Relaxed structures: MgZn3S3Se

In MgZn3S3Se, one Zn atom in 12 (next to 4 S) was replaced by Cu, Ga or In. All runs used one cell of 32 atoms, in which the atoms and the lattice relaxed.

MgZn3S3Se (R3m), relaxed in PBEsol (VASP):
{"group": "R3m", "cell": {"a": 3.888, "c": 38.19}, "sites": [["Mg", "3a", 0, 0, 0.2492], ["S", "3a", 0, 0, 0.3135], ["S", "3a", 0, 0, 0.5599], ["S", "3a", 0, 0, 0.8134], ["Se", "3a", 0, 0, 0.063], ["Zn", "3a", 0, 0, 0.499], ["Zn", "3a", 0, 0, 0.7528], ["Zn", "3a", 0, 0, 0.9992]]}

Cu substituting for Zn (next to 4 S) in MgZn3S3Se (R3m), 1 in 12, spin-polarized, relaxed in PBEsol (VASP):
{"group": "R3m", "cell": {"a": 7.737, "c": 38.268}, "sites": [["Cu", "3a", 0, 0, 0.9992], ["Mg", "3a", 0, 0, 0.7489], ["Mg", "9b", 0.0033, 0.5017, 0.7489], ["S", "3a", 0, 0, 0.059], ["S", "3a", 0, 0, 0.3134], ["S", "3a", 0, 0, 0.8133], ["S", "9b", 0.0004, 0.5002, 0.0596], ["S", "9b", 0.1668, 0.3336, 0.1467], ["S", "9b", 0.1696, 0.3392, 0.647], ["Se", "3a", 0, 0, 0.563], ["Se", "9b", 0.0005, 0.5002, 0.5629], ["Zn", "3a", 0, 0, 0.2533], ["Zn", "3a", 0, 0, 0.499], ["Zn", "9b", 0.1668, 0.3335, 0.8323], ["Zn", "9b", 0.1668, 0.3336, 0.5874], ["Zn", "9b", 0.168, 0.3359, 0.3323]]}

Ga substituting for Zn (next to 4 S) in MgZn3S3Se (R3m), 1 in 12, spin-polarized, relaxed in PBEsol (VASP):
{"group": "R3m", "cell": {"a": 7.831, "c": 38.17}, "sites": [["Ga", "3a", 0, 0, 0.9966], ["Mg", "3a", 0, 0, 0.7495], ["Mg", "9b", 0.1667, 0.3335, 0.0829], ["S", "3a", 0, 0, 0.0601], ["S", "3a", 0, 0, 0.3139], ["S", "3a", 0, 0, 0.8138], ["S", "9b", 0.0003, 0.5001, 0.0604], ["S", "9b", 0.0008, 0.5004, 0.8137], ["S", "9b", 0.0144, 0.5072, 0.3129], ["Se", "3a", 0, 0, 0.5621], ["Se", "9b", 0.1668, 0.3335, 0.8967], ["Zn", "3a", 0, 0, 0.2529], ["Zn", "3a", 0, 0, 0.4984], ["Zn", "9b", 0.0001, 0.5, 0.4992], ["Zn", "9b", 0.0012, 0.5006, 0.9996], ["Zn", "9b", 0.0025, 0.5013, 0.2521]]}

In substituting for Zn (next to 4 S) in MgZn3S3Se (R3m), 1 in 12, spin-polarized, relaxed in PBEsol (VASP):
{"group": "R3m", "cell": {"a": 7.866, "c": 38.387}, "sites": [["In", "3a", 0, 0, 0.4977], ["Mg", "3a", 0, 0, 0.2494], ["Mg", "9b", 0.169, 0.3381, 0.584], ["S", "3a", 0, 0, 0.3136], ["S", "3a", 0, 0, 0.5651], ["S", "3a", 0, 0, 0.8137], ["S", "9b", 0.0006, 0.5003, 0.5602], ["S", "9b", 0.0285, 0.5143, 0.8115], ["S", "9b", 0.1668, 0.3335, 0.6476], ["Se", "3a", 0, 0, 0.0613], ["Se", "9b", 0.1668, 0.3337, 0.3965], ["Zn", "3a", 0, 0, 0.7526], ["Zn", "3a", 0, 0, 0.9982], ["Zn", "9b", 0.0004, 0.5002, 0.9991], ["Zn", "9b", 0.003, 0.5015, 0.4996], ["Zn", "9b", 0.0039, 0.5019, 0.751]]}
